Relaxed structures: WIrO4

Films of WIrO4 with (010) faces were cut to different thicknesses. Each has the bulk's composition, and bare surfaces. Indices refer to the conventional cell of the ordered crystal (Cmmm). On the tetragonal axes of the simpler crystal in which W and Ir aren't told apart, (010) is of the type {110}. The in-plane lattice was held at the bulk's, and all atoms relaxed.

The (010) surface of WIrO4 (Cmmm), 6.8 Å film, relaxed in PBE (VASP):
12
Lattice="6.6034 0 0 0 3.0484 0 0 0 19.0519" pbc="T T F"
O 3.302 1.524 6.486
W 3.302 0 7.715
O 1.342 0 7.771
O 5.262 0 7.771
Ir 0 1.524 7.86
O 3.302 1.524 9.038
O 0 1.524 10.014
Ir 3.302 1.524 11.192
W 0 0 11.337
O 1.96 0 11.28
O 4.644 0 11.28
O 0 1.524 12.566

The (010) surface of WIrO4 (Cmmm), 10.1 Å film, relaxed in PBE (VASP):
18
Lattice="6.6034 0 0 0 3.0484 0 0 0 22.4303" pbc="T T F"
O 3.302 1.524 6.614
O 1.351 0 7.79
W 3.302 0 7.798
O 5.253 0 7.79
Ir 0 1.524 7.858
O 3.302 1.524 9.171
O 0 1.524 9.911
W 0 0 11.215
O 1.942 0 11.215
O 4.661 0 11.215
Ir 3.302 1.524 11.215
O 0 1.524 12.52
O 3.302 1.524 13.259
O 1.351 0 14.64
W 3.302 0 14.633
O 5.253 0 14.64
Ir 0 1.524 14.572
O 3.302 1.524 15.816

The (010) surface of WIrO4 (Cmmm), 13.5 Å film, relaxed in PBE (VASP):
24
Lattice="6.6034 0 0 0 3.0484 0 0 0 25.8087" pbc="T T F"
O 3.302 1.524 6.586
O 1.35 0 7.776
W 3.302 0 7.756
O 5.253 0 7.776
Ir 0 1.524 7.851
O 3.302 1.524 9.126
O 0 1.524 9.964
W 0 0 11.247
O 1.944 0 11.197
O 4.66 0 11.197
Ir 3.302 1.524 11.182
O 0 1.524 12.604
O 3.302 1.524 13.205
O 1.358 0 14.612
W 3.302 0 14.562
O 5.245 0 14.612
Ir 0 1.524 14.627
O 3.302 1.524 15.844
O 0 1.524 16.682
O 1.951 0 18.033
O 4.652 0 18.033
Ir 3.302 1.524 17.957
W 0 0 18.053
O 0 1.524 19.222
